Relaxed structures: Ti2RuNiGe2

In Ti2RuNiGe2, one Ge atom in 8 (next to 1 Ni, 3 Ru and 5 Ti) was replaced by Si or In. All runs used one cell of 24 atoms, in which the atoms and the lattice relaxed.

Ti2RuNiGe2 (Pmn21), relaxed in r2SCAN+SOC:
{"group": "Pmn2_1", "cell": {"a": 3.819, "b": 6.289, "c": 7.252}, "sites": [["Ge", "2a", 0, 0.013, 0.8842], ["Ge", "2a", 0, 0.4991, 0.6155], ["Ni", "2a", 0, 0.3984, 0.9365], ["Ru", "2a", 0, 0.8857, 0.5679], ["Ti", "2a", 0, 0.2692, 0.3014], ["Ti", "2a", 0, 0.7808, 0.1945]]}

Ti2RuNiGe2 (Pmn21), relaxed in HSE06:
{"group": "Pmn2_1", "cell": {"a": 3.824, "b": 6.262, "c": 7.212}, "sites": [["Ge", "2a", 0, 0.0139, 0.8868], ["Ge", "2a", 0, 0.4988, 0.6127], ["Ni", "2a", 0, 0.3975, 0.9352], ["Ru", "2a", 0, 0.8855, 0.5698], ["Ti", "2a", 0, 0.2652, 0.2981], ["Ti", "2a", 0, 0.7799, 0.1974]]}

Si substituting for Ge (next to 1 Ni, 3 Ru and 5 Ti) in Ti2RuNiGe2 (Pmn21), 1 in 8, relaxed in r2SCAN:
24
Lattice="-3.8091 6.2829 0.0079 -3.8091 -6.2829 -0.0079 3.8091 0.0092 7.2258" pbc="T T T"
Ru -5.714 0.706 0.471
Ru -1.905 0.7 0.564
Ge -1.905 -3.16 0.849
Ge -1.905 3.152 0.842
Ti -3.798 -1.374 1.394
Ti -3.82 4.909 1.401
Ti -3.77 1.669 2.204
Ti -0.039 1.669 2.204
Ge -5.714 -0.075 2.771
Si -1.905 -0.142 2.78
Ni -1.905 -2.47 3.144
Ni -1.905 3.79 3.166
Ru -3.777 -0.687 4.066
Ru -0.032 -0.687 4.066
Ge -0.001 -3.125 4.445
Ge 0.001 3.158 4.453
Ti -1.905 -4.873 5.009
Ti -1.905 1.371 4.983
Ti -1.905 -1.675 5.796
Ti 1.905 -1.692 5.81
Ge -3.827 0.099 6.376
Ge 0.018 0.099 6.376
Ni -0.003 -3.768 6.766
Ni 0.003 2.515 6.774

Si substituting for Ge (next to 1 Ni, 3 Ru and 5 Ti) in Ti2RuNiGe2 (Pmn21), 1 in 8, relaxed in PBEsol:
24
Lattice="-3.7839 6.232 0.0085 -3.7839 -6.232 -0.0085 3.7839 0.0099 7.2125" pbc="T T T"
Ru -5.676 0.698 0.462
Ru -1.892 0.691 0.546
Ge -1.892 -3.127 0.858
Ge -1.892 3.132 0.851
Ti -3.777 -1.355 1.384
Ti -3.791 4.877 1.393
Ti -3.746 1.673 2.209
Ti -0.038 1.673 2.209
Ge -5.676 -0.061 2.757
Si -1.892 -0.129 2.762
Ni -1.892 -2.458 3.146
Ni -1.892 3.754 3.167
Ru -3.753 -0.681 4.052
Ru -0.031 -0.681 4.052
Ge -0.001 -3.106 4.448
Ge 0.001 3.126 4.456
Ti -1.892 -4.843 4.992
Ti -1.892 1.355 4.966
Ti -1.892 -1.676 5.797
Ti 1.892 -1.69 5.804
Ge -3.801 0.089 6.354
Ge 0.017 0.089 6.354
Ni -0.002 -3.732 6.761
Ni 0.002 2.5 6.77

Si substituting for Ge (next to 1 Ni, 3 Ru and 5 Ti) in Ti2RuNiGe2 (Pmn21), 1 in 8, relaxed in r2SCAN+SOC:
24
Lattice="-3.8088 6.282 0.0076 -3.8088 -6.282 -0.0076 3.8088 0.0089 7.2286" pbc="T T T"
Ru -5.713 0.705 0.473
Ru -1.904 0.7 0.564
Ge -1.904 -3.159 0.849
Ge -1.904 3.152 0.842
Ti -3.799 -1.372 1.395
Ti -3.819 4.91 1.403
Ti -3.771 1.67 2.202
Ti -0.038 1.67 2.202
Ge -5.713 -0.072 2.774
Si -1.904 -0.14 2.781
Ni -1.904 -2.469 3.145
Ni -1.904 3.789 3.167
Ru -3.776 -0.688 4.069
Ru -0.033 -0.688 4.069
Ge -0.001 -3.125 4.446
Ge 0.001 3.157 4.454
Ti -1.904 -4.875 5.013
Ti -1.904 1.368 4.985
Ti -1.904 -1.677 5.797
Ti 1.904 -1.692 5.811
Ge -3.827 0.097 6.379
Ge 0.018 0.097 6.379
Ni -0.003 -3.768 6.768
Ni 0.003 2.514 6.776

Si substituting for Ge (next to 1 Ni, 3 Ru and 5 Ti) in Ti2RuNiGe2 (Pmn21), 1 in 8, relaxed in HSE06:
24
Lattice="-3.8081 6.2628 0.0067 -3.8081 -6.2628 -0.0067 3.8081 0.0078 7.1907" pbc="T T T"
Ru -5.712 0.704 0.484
Ru -1.904 0.702 0.583
Ge -1.904 -3.147 0.821
Ge -1.904 3.143 0.82
Ti -3.799 -1.371 1.407
Ti -3.817 4.892 1.414
Ti -3.775 1.643 2.172
Ti -0.033 1.643 2.172
Ge -5.712 -0.077 2.777
Si -1.904 -0.146 2.784
Ni -1.904 -2.459 3.115
Ni -1.904 3.785 3.142
Ru -3.773 -0.689 4.058
Ru -0.035 -0.689 4.058
Ge 0 -3.12 4.405
Ge 0 3.143 4.411
Ti -1.904 -4.851 5.007
Ti -1.904 1.368 4.981
Ti -1.904 -1.651 5.743
Ti 1.904 -1.662 5.756
Ge -3.828 0.099 6.361
Ge 0.02 0.099 6.361
Ni -0.002 -3.764 6.724
Ni 0.002 2.499 6.731

In substituting for Ge (next to 1 Ni, 3 Ru and 5 Ti) in Ti2RuNiGe2 (Pmn21), 1 in 8, relaxed in r2SCAN:
24
Lattice="-3.8688 6.3075 -0.0224 -3.8688 -6.3075 0.0224 3.8688 -0.0262 7.3184" pbc="T T T"
Ru -1.934 0.738 0.374
Ru -5.803 0.747 0.52
Ge -1.934 -3.061 0.813
Ge -1.934 3.119 0.824
Ti -3.955 -1.401 1.42
Ti -3.782 4.906 1.397
Ti -3.999 1.752 2.131
Ti -3.739 -4.556 2.154
Ge -5.803 -0.096 2.826
In -1.934 -0.016 2.842
Ni -1.934 -2.621 3.218
Ni -1.934 3.759 3.169
Ru -3.951 -0.788 4.226
Ru 0.082 -0.788 4.226
Ge 0.005 -3.209 4.505
Ge -0.005 3.098 4.482
Ti -1.934 -4.979 5.114
Ti -1.934 1.436 5.24
Ti -1.934 -1.702 5.828
Ti 1.934 -1.715 5.839
Ge -3.848 0.044 6.498
Ge -0.021 0.044 6.498
Ni -0.014 2.487 6.838
Ni 0.014 -3.821 6.861

In substituting for Ge (next to 1 Ni, 3 Ru and 5 Ti) in Ti2RuNiGe2 (Pmn21), 1 in 8, relaxed in PBEsol:
24
Lattice="-3.8365 6.2509 -0.0242 -3.8365 -6.2509 0.0242 3.8365 -0.0281 7.3117" pbc="T T T"
Ru -1.918 0.723 0.367
Ru -5.755 0.741 0.51
Ge -1.918 -3.025 0.822
Ge -1.918 3.094 0.838
Ti -3.915 -1.378 1.409
Ti -3.758 4.873 1.385
Ti -3.97 1.755 2.143
Ti -3.703 -4.496 2.167
Ge -5.755 -0.088 2.806
In -1.918 0.009 2.833
Ni -1.918 -2.591 3.221
Ni -1.918 3.712 3.173
Ru -3.921 -0.779 4.208
Ru 0.085 -0.779 4.208
Ge 0.005 -3.193 4.515
Ge -0.005 3.058 4.491
Ti -1.918 -4.944 5.102
Ti -1.918 1.406 5.225
Ti -1.918 -1.716 5.833
Ti 1.918 -1.717 5.846
Ge -3.812 0.026 6.48
Ge -0.025 0.026 6.48
Ni -0.011 2.473 6.84
Ni 0.011 -3.778 6.864

In substituting for Ge (next to 1 Ni, 3 Ru and 5 Ti) in Ti2RuNiGe2 (Pmn21), 1 in 8, relaxed in r2SCAN+SOC:
24
Lattice="-3.8676 6.3059 -0.0223 -3.8676 -6.3059 0.0223 3.8676 -0.0261 7.322" pbc="T T T"
Ru -1.934 0.736 0.377
Ru -5.801 0.745 0.523
Ge -1.934 -3.062 0.81
Ge -1.934 3.118 0.825
Ti -3.948 -1.398 1.423
Ti -3.787 4.907 1.4
Ti -3.999 1.753 2.132
Ti -3.737 -4.553 2.155
Ge -5.801 -0.097 2.827
In -1.934 -0.008 2.847
Ni -1.934 -2.618 3.216
Ni -1.934 3.758 3.169
Ru -3.948 -0.788 4.227
Ru 0.081 -0.788 4.227
Ge 0.004 -3.209 4.507
Ge -0.004 3.097 4.484
Ti -1.934 -4.979 5.114
Ti -1.934 1.435 5.246
Ti -1.934 -1.703 5.83
Ti 1.934 -1.716 5.839
Ge -3.847 0.042 6.501
Ge -0.021 0.042 6.501
Ni -0.013 2.486 6.842
Ni 0.013 -3.82 6.864

In substituting for Ge (next to 1 Ni, 3 Ru and 5 Ti) in Ti2RuNiGe2 (Pmn21), 1 in 8, relaxed in HSE06:
24
Lattice="-3.879 6.2722 -0.0239 -3.879 -6.2722 0.0239 3.879 -0.0279 7.2872" pbc="T T T"
Ru -1.939 0.742 0.38
Ru -5.819 0.748 0.529
Ge -1.939 -3.04 0.801
Ge -1.939 3.114 0.797
Ti -3.973 -1.403 1.443
Ti -3.785 4.869 1.419
Ti -3.761 -4.559 2.096
Ti -3.997 1.713 2.072
Ge -5.818 -0.087 2.835
In -1.939 -0.016 2.844
Ni -1.939 -2.605 3.207
Ni -1.939 3.746 3.151
Ru -3.959 -0.778 4.218
Ru 0.08 -0.778 4.218
Ge -0.003 3.084 4.436
Ge 0.003 -3.188 4.459
Ti -1.939 -4.964 5.119
Ti -1.939 1.432 5.254
Ti -1.939 -1.666 5.798
Ti 1.939 -1.693 5.793
Ge -3.861 0.032 6.496
Ge -0.018 0.032 6.496
Ni 0.017 -3.807 6.817
Ni -0.017 2.465 6.793
